Crystal record: TiMoAl4 (P2/c)

TiMoAl4 was derived from TiMoSi4 (P2/c; itself made from TiSi2 by substitution) by replacing Si by Al.

How was it computed?
Structure relaxed by r2SCAN in the program VASP. Relaxed separately: PBEsol (GPAW) and the machine-learned potential MACE-MPA-0.

Computing times, on virtual CPUs of a shared server
Method | k-points | One run
r2SCAN (VASP) | 5×7×5 | not given
r2SCAN (GPAW) | 5×7×5 | 3.1 min on 8 CPUs
PBEsol (GPAW) | 5×7×5 | 2.2 min on 4 CPUs
r2SCAN+rVV10 (VASP) | 5×7×5 | not given
MACE-MPA-0 | n/a | under 1 s on 1 CPU
One run is the wall time to compute the 12-atom cell from scratch, at fixed geometry with those k-points, plus any analysis of its bands, orbitals and charges, which differs between methods.

The cell's proportions changed by 30% as it relaxed. A machine-learned potential finds that this structure, once disturbed, distorts and gains at least 20 meV per atom. The density of states is a broadened average over interpolated bands, and can be 20% or more from the value at the Fermi level itself.

What does the calculation predict?
Formation energy (eV/atom): r2SCAN gives −0.266, PBEsol gives −0.234, MACE-MPA-0 gives −0.307
Volume per atom (Å³): r2SCAN gives 15.52, PBEsol gives 15.45, MACE-MPA-0 gives 15.39
Bulk modulus (GPa): MACE-MPA-0 gives 149
Density of states within 0.4 eV of E_F (states/eV per atom): r2SCAN gives 0.59, PBEsol gives 0.65

It has no band gap in r2SCAN, and the states at the Fermi level are mainly Ti d and Mo d.

What is known of its stability?
At 0 K, MACE-MPA-0 finds no imaginary vibration in a supercell of 48 atoms.

Where are the atoms?
The crystal is monoclinic (P2/c). Its primitive cell in POSCAR format:
TiMoAl4
1.0
5.3379 0 -0.2136
0 5.0651 0
-0.3779 0 6.9033
Al Ti Mo
8 2 2
Direct
0.6691 0.1559 0.4181
0.3309 0.1559 0.0819
0.6691 0.8441 0.9181
0.3309 0.8441 0.5819
0.1634 0.6626 0.9161
0.8366 0.6626 0.5839
0.1634 0.3375 0.4161
0.8366 0.3375 0.0839
0.5 0.3502 0.75
0.5 0.6498 0.25
0 0.1536 0.75
0 0.8464 0.25